Relaxed structures: FeSi2

The amount of Be in FeSi2 was varied, by putting it in place of one Si atom (site 1 of 2) in cells of 48 and 24 atoms. In each cell the atoms and the lattice relaxed.

Be substituting for Si (site 1 of 2) in FeSi2 (Cmce), 3.12% Be, spin-polarized, relaxed in r2SCAN:
48
Lattice="-0.0018 7.7046 0.0146 -9.8026 0.0023 0.0114 4.8932 -3.8389 7.7287" pbc="T T T"
Fe -7.688 0.001 0.011
Fe -2.76 3.846 0.031
Fe -7.03 3.85 0.016
Si -6.159 1.745 0.385
Si -3.647 1.752 0.37
Si -8.547 5.589 0.4
Si -1.263 5.601 0.399
Fe 0.008 1.49 1.478
Fe -4.903 5.335 1.463
Si -6.123 -0.359 1.727
Si -3.658 -0.341 1.735
Si -8.564 3.504 1.794
Si -1.243 3.516 1.775
Si -1.245 -0.333 2.119
Si 1.245 -0.347 2.118
Si -6.149 3.506 2.123
Si -3.664 3.509 2.119
Fe -4.92 1.489 2.425
Fe 0.005 5.35 2.436
Si -1.27 1.756 3.505
Si -6.16 5.583 3.489
Si -3.653 5.611 3.498
Si 1.238 1.737 3.573
Fe -6.94 0.006 3.852
Fe -2.784 0.011 3.868
Fe -2.14 3.867 3.881
Fe 2.11 3.876 3.881
Si -1.267 -1.726 4.253
Si 1.238 -1.694 4.289
Si -6.164 2.13 4.279
Si -3.652 2.115 4.26
Fe -4.921 -1.47 5.324
Fe -0.042 2.409 5.338
Si -1.178 0.358 5.632
Be 1.25 0.355 5.586
Si -6.158 4.218 5.648
Si -3.674 4.211 5.639
Si -3.664 0.355 5.984
Si 3.594 0.368 6
Si -1.255 4.219 5.997
Si 1.227 4.2 6.003
Fe -0.019 -1.497 6.277
Fe -4.91 2.387 6.297
Si 1.249 2.056 7.288
Si -3.657 -1.726 7.367
Si 3.632 -1.726 7.36
Si -1.267 2.119 7.351
Fe 2.776 3.862 7.743

Be substituting for Si (site 1 of 2) in FeSi2 (Cmce), 3.12% Be, spin-polarized, relaxed in PBEsol (doubtful):
48
Lattice="-0.0015 7.7008 -0.002 -9.7787 0.002 0.0126 4.8801 -3.8535 7.7193" pbc="T T T"
Fe -2.762 3.843 0.022
Fe -7.005 3.851 0.012
Si -6.145 1.747 0.393
Si -3.632 1.746 0.37
Si -8.526 5.59 0.401
Si -1.257 5.591 0.379
Fe -0.002 1.484 1.458
Fe -4.89 5.33 1.45
Si -3.65 -0.352 1.728
Si -6.123 -0.347 1.753
Si -8.546 3.491 1.784
Si -1.232 3.505 1.76
Si -1.236 -0.345 2.113
Si 1.242 -0.342 2.122
Si -6.13 3.507 2.122
Si -3.659 3.5 2.108
Fe -4.891 1.483 2.413
Fe 0.005 5.337 2.42
Si -1.26 1.743 3.49
Si -6.154 5.591 3.477
Si -3.642 5.601 3.472
Si 1.25 1.713 3.551
Fe -6.976 -0.011 3.853
Fe -2.781 0.005 3.858
Fe -2.125 3.856 3.86
Fe 2.103 3.862 3.863
Si -1.261 -1.731 4.25
Si 1.25 -1.688 4.297
Si -6.154 2.097 4.258
Si -3.639 2.108 4.254
Fe -4.895 -1.476 5.314
Fe -0.039 2.396 5.327
Si -1.172 0.349 5.62
Be 1.241 0.339 5.57
Si -6.138 4.197 5.614
Si -3.67 4.202 5.613
Si -3.659 0.349 5.974
Si 3.574 0.339 5.965
Si -1.255 4.206 5.976
Si 1.225 4.191 5.976
Fe -0.025 -1.508 6.274
Fe -4.896 2.374 6.278
Si -3.648 -1.736 7.348
Si 3.622 -1.743 7.331
Si 1.249 2.039 7.262
Si -1.268 2.108 7.341
Fe -2.796 -3.848 7.728
Fe 2.776 3.841 7.713

Be substituting for Si (site 1 of 2) in FeSi2 (Cmce), 6.25% Be, spin-polarized, relaxed in r2SCAN:
24
Lattice="4.8772 -3.8588 -0.0033 4.8692 3.8487 -0.0109 -0.0111 -0.0076 7.7663" pbc="T T T"
Fe 2.113 -0.021 0.006
Si 3.61 1.721 0.418
Si 6.128 1.725 0.409
Fe 4.881 -2.387 1.442
Si 3.645 -0.356 1.759
Si 6.111 -0.384 1.759
Si 1.248 -0.353 2.122
Si 8.517 -0.365 2.11
Fe 4.884 1.475 2.435
Si 6.129 -2.159 3.514
Si 3.611 -2.123 3.453
Fe 2.788 -0.015 3.856
Fe 6.978 -0.001 3.887
Si 3.61 2.097 4.256
Si 6.125 2.161 4.291
Fe 4.836 -1.412 5.281
Be 1.217 0.348 5.592
Si 8.565 0.352 5.611
Si 6.104 0.348 6.018
Si 3.521 0.351 6.003
Fe 4.85 2.393 6.358
Si 6.113 -1.826 7.307
Si 3.608 -1.751 7.393
Fe 7.632 -0.032 7.744

Be substituting for Si (site 1 of 2) in FeSi2 (Cmce), 6.25% Be, spin-polarized, relaxed in PBEsol:
24
Lattice="4.8684 -3.8545 -0.0088 4.8631 3.8478 -0.0135 -0.0176 -0.0047 7.7173" pbc="T T T"
Fe 2.097 -0.009 0.01
Si 3.613 1.736 0.381
Si 6.113 1.732 0.368
Fe 4.87 -2.386 1.433
Si 3.643 -0.357 1.733
Si 6.099 -0.38 1.73
Si 1.235 -0.356 2.118
Si 8.501 -0.36 2.098
Fe 4.873 1.472 2.41
Si 3.604 -2.116 3.458
Si 6.104 -2.139 3.522
Fe 2.79 -0.007 3.828
Fe 6.952 0.009 3.846
Si 3.605 2.106 4.244
Si 6.107 2.16 4.284
Fe 4.817 -1.434 5.29
Be 1.216 0.348 5.558
Si 8.563 0.352 5.585
Si 6.079 0.349 5.962
Si 3.534 0.358 5.962
Fe 4.835 2.359 6.269
Si 6.097 -1.812 7.237
Si 3.596 -1.744 7.32
Fe 7.624 -0.019 7.695
